Relaxed structures: Sr2Cu2SiGe

One point defect at a time was put into Sr2Cu2SiGe: Ge vacancy; Si interstitial. The perfect cell has 24 atoms. Its lattice was held, and the atoms relaxed.

A neutral Ge vacancy in Sr2Cu2SiGe (Pmm2), 24-atom cell, relaxed in PBEsol (VASP):
{"group": "Fmm2", "cell": {"a": 9.217, "b": 16.408, "c": 14.203}, "sites": [["Cu", "4a", 0, 0, 0.3584], ["Cu", "4a", 0, 0, 0.8755], ["Cu", "8c", 0, 0.1255, 0.1296], ["Cu", "8c", 0, 0.1349, 0.6339], ["Cu", "8c", 0, 0.2475, 0.8697], ["Ge", "4a", 0, 0, 0.0429], ["Ge", "8c", 0, 0.2478, 0.0374], ["Si", "8c", 0, 0.122, 0.7947], ["Si", "8c", 0, 0.1277, 0.293], ["Sr", "8b", 0.25, 0.25, 0.2089], ["Sr", "8d", 0.2459, 0, 0.7097], ["Sr", "16e", 0.247, 0.1261, 0.4571]]}

A neutral Si interstitial in Sr2Cu2SiGe (Pmm2), 24-atom cell, relaxed in PBEsol (VASP):
25
Lattice="0 4.6083 7.1013 0 -4.6083 7.1013 8.2042 -4.6083 0" pbc="T T T"
Sr 8.203 -4.379 2.312
Cu 2.018 -2.071 3.56
Cu 6.141 -2.071 3.56
Si 8.136 -6.668 4.658
Si 4.08 -2.101 4.69
Si 0.023 2.549 4.658
Sr 1.737 -4.306 5.751
Sr 6.422 -4.306 5.751
Sr 2.033 0.16 5.915
Sr 6.126 0.16 5.915
Cu 8.164 -6.678 7.013
Cu 4.08 -4.886 6.975
Cu 8.199 -2.07 7.013
Si 4.08 -2.475 7.056
Cu 4.08 2.052 7.141
Ge 6.107 -6.634 8.243
Ge 2.052 2.582 8.243
Ge 1.992 -2.073 8.296
Ge 6.167 -2.073 8.296
Sr 8.16 -4.379 9.414
Sr 4.08 0.147 9.514
Sr 4.08 -4.312 9.735
Cu 2.092 -2.056 10.704
Cu 6.067 -2.056 10.704
Si 4.08 -1.963 12.003
